Computed properties of LiAuSe (Cmcm)

This crystal was modelled from KAuSe (Cmcm) by replacing K by Li.

How was it computed?
We optimised the atoms and lattice with plane-wave HSE06 in VASP, keeping the symmetry. For comparison we relaxed it with r2SCAN (VASP) and the machine-learned potential PET-MAD-S 1.6.

Computing times, on virtual CPUs of a shared Intel Xeon server
Method | k-points | One run
HSE06 (VASP) | 4×4×3 | 2.6 min on 8 CPUs
r2SCAN (VASP) | 6×6×4 | 3.6 min on 1 CPU
HSEsol (VASP) | 3×3×3 | 1.7 min on 4 CPUs
PET-MAD-S 1.6 | n/a | under 1 s on 1 CPU
One run is the wall time to compute the 6-atom cell from scratch, at fixed geometry with those k-points, plus any analysis of its bands, orbitals and charges, which differs between methods. Semilocal runs correct the energies, forces and stresses of HSE06 (VASP) for a coarse k-mesh, and a single run's time leaves them out.

An atom moved by 1.3 Å as the cell relaxed, so its bonds may not be those that it was built with. The cell's proportions changed by 70% as it relaxed. The HSE06 k-mesh is coarse, which can put its gap about 0.05 eV off.

Where are the atoms?
{"space_group": "Cmcm (No. 63)", "abc_angstrom": [4.774, 10.829, 5.84], "angles": [90, 90, 90], "sites": [["Li", "4c", 0, 0.2384, 0.75], ["Se", "4c", 0, 0.1814, 0.25], ["Au", "4a", 0, 0, 0]]}

What is known of its stability?
At 0 K, PBEsol in the program VASP finds no imaginary vibration at the zone centre, though BEEF-vdW in the program VASP finds it unstable, with imaginary vibration at the zone centre (down to 48i cm⁻¹).

What does the calculation predict?
Property | HSE06 | r2SCAN | PET-MAD-S 1.6
Band gap (eV) | 1.71 | 1.18 | n/a
Formation energy (eV/atom) | −0.727 | −0.714 | −0.708
Volume per atom (Å³) | 25.16 | 24.76 | 24.75
Bulk modulus (GPa) | n/a | n/a | 25

In HSE06 the gap is indirect; the valence edge is mainly Au d and Se p. PBEsol in the program Quantum ESPRESSO disagrees on the band gap, giving 0.68 eV. LDA in the program GPAW disagrees on the band gap, giving 0.69 eV. Local-orbital LDA in the program SIESTA has no result, as its cell changes shape by over a third as it relaxes.